Tetragonal LaNiGe from first principles

This crystal was derived from LaIrGe (I41md) by replacing Ir by Ni.

r2SCAN: meta-GGA DFT (our DFT code), gave the structure
PBEsol: plane-wave DFT (our DFT code), relaxed for itself

Computing times, on virtual CPUs of a shared AMD EPYC server
Method | k-points | One run
r2SCAN (our DFT code) | 9×9×9 | 97 s on 1 CPU
PBEsol (our DFT code) | 9×9×9 | 51 s on 1 CPU
SCAN+rVV10 (VASP) | 9×9×9 | not given
revTPSS (VASP) | 9×9×9 | not given
HSE06 (our DFT code) | 7×7×7 | 1.9 min on 6 CPUs
PBEsol+DMFT (w2dynamics) | 8×8×8 | not given
One run is the wall time to compute the 6-atom cell from scratch, at fixed geometry with those k-points, plus any analysis of its bands, orbitals and charges, which differs between methods. DMFT's k-points and times are for primitive cells, which can have fewer atoms, and one run covers its bands and all the iterations of its loop.

The properties listed below are for a state with no moment on Ni. The plasma energy is the unscreened one, from the bands' slopes on the Fermi surface, which was sampled on a fine grid of its own, and not on the k-mesh. It is not the plasmon's energy, which is shifted by transitions between bands. Among metals that have been measured, Drude fits to optical data mostly come within 10% of such values for simple and noble metals. They are up to about 40% lower for transition metals and their compounds, and lower still for strongly correlated ones. The mean over directions is a root mean square. The resistivity is only the part that phonons cause in a perfect, ordered crystal, by the Boltzmann equation with harmonic phonons and no thermal expansion. In tests, half of 74 compounds measured 1.1 to 2 times r2SCAN's value, or 1.2 to 2.1 times PBEsol's, in part from their defects. A quarter measured more, carbides often several times as much, and a few about a third less than was computed. With a mean free path under about 3 nm a real metal's resistivity begins to saturate. That is left out, and may be why PBEsol puts titanium's and vanadium's about 25% high. Vanadium's is 60% high in r2SCAN, which makes its coupling too strong. The mean over directions is the inverse of the mean conductivity, and is near a polycrystal's value.

The crystal is tetragonal, I41md (No. 109), with a = 4.217 Å, c = 14.250 Å. Its sites are Ge 4a (0, 0, 0.1719); La 4a (0, 0, 0.7522); Ni 4a (0, 0, 0.3409).

Property | Method and value
Formation energy (eV/atom) | r2SCAN gives −0.766, PBEsol gives −0.742
Volume per atom (Å³) | r2SCAN gives 21.12, PBEsol gives 20.42
Resistivity from phonons at 300 K (mean over directions), in μΩ cm | r2SCAN gives 106, PBEsol gives 104
Drude plasma energy (mean over directions), in eV | r2SCAN gives 2.71, PBEsol gives 2.65

It has no band gap in r2SCAN, and the states at the Fermi level are mainly Ni d and La d. It has none in HSE06 either. Dynamical mean-field theory (PBEsol+DMFT in w2dynamics; U = 8.5 eV and J = 0.93 eV on Ni d; no 4f states) describes the paramagnet at 600 K. Such results depend on U and J. The paramagnet is a Fermi liquid. It has a mass enhancement of 1.2 and no large unscreened d moment.

The measured lattice constant a is 4.208 Å (Pöttgen et al., 2020), while r2SCAN gives 4.217 Å. The measured lattice constant c is 14.403 Å (Pöttgen et al., 2020), while r2SCAN gives 14.250 Å.

At 0 K, r2SCAN finds no imaginary vibration in a supercell of 162 atoms.